Crystal record: SrCaAuAl (Amm2)

SrCaAuAl was built from SrCaAuZn (Amm2) by replacing Zn by Al.

The geometry is from r2SCAN (our DFT code, 500 eV cutoff) under symmetry constraints. Values from PBEsol (our DFT code) follow a separate relaxation.

Computing times, on virtual CPUs of a shared AMD EPYC server
Method | k-points | One run
r2SCAN (our DFT code) | 9×10×10 | 1.9 min on 1 CPU
PBEsol (our DFT code) | 9×10×10 | 56 s on 1 CPU
v2-sregTM (VASP) | 9×10×10 | not given
r2SCAN+SOC (our DFT code) | 9×10×10 | 94 s on 2 CPUs
HSE06 (our DFT code) | 7×8×8 | 86 s on 4 CPUs
HSE12 (our DFT code) | 7×8×8 | 89 s on 4 CPUs
One run is the wall time to compute the 4-atom cell from scratch, at fixed geometry with those k-points, plus any analysis of its bands, orbitals and charges, which differs between methods.

The plasma energy is the unscreened one, from the bands' slopes on the Fermi surface, which was sampled on a fine grid of its own, and not on the k-mesh. It is not the plasmon's energy, which is shifted by transitions between bands. Among metals that have been measured, Drude fits to optical data mostly come within 10% of such values for simple and noble metals. They are up to about 40% lower for transition metals and their compounds, and lower still for strongly correlated ones. The mean over directions is a root mean square. Spin-orbit coupling can matter with Au: in tests on metals with 5d elements, it lowered the plasma energy by 5% typically and 17% at most. The resistivity is only the part that phonons cause in a perfect, ordered crystal, by the Boltzmann equation with harmonic phonons and no thermal expansion. In tests, half of 74 compounds measured 1.1 to 2 times r2SCAN's value, or 1.2 to 2.1 times PBEsol's, in part from their defects. A quarter measured more, carbides often several times as much, and a few about a third less than was computed. Spin-orbit coupling is left out, and can matter with Au: in tests with Ta, W, Re, Ir and Pt, leaving it out put the resistivity 4 to 36% low. The mean over directions is the inverse of the mean conductivity, and is near a polycrystal's value.

The crystal is orthorhombic (Amm2). Its primitive cell in extended XYZ format, in Å:
4
Lattice="4.5499 0 0 0 2.2151 5.8129 0 -2.2151 5.8129" pbc="T T T"
Ca 2.275 0 8.316
Al 0 0 3.434
Sr 0 0 0.045
Au 2.275 0 4.694

Property | r2SCAN | PBEsol
Formation energy (eV/atom) | −0.511 | −0.460
Volume per atom (Å³) | 29.29 | 28.21
Resistivity from phonons at 300 K (mean over directions), in μΩ cm | 34.2 | 34.0
Drude plasma energy (mean over directions), in eV | 4.31 | 4.12

It has no band gap in r2SCAN. It has none in HSE06 or HSE12 either.

At 0 K, r2SCAN finds no imaginary vibration in a supercell of 108 atoms.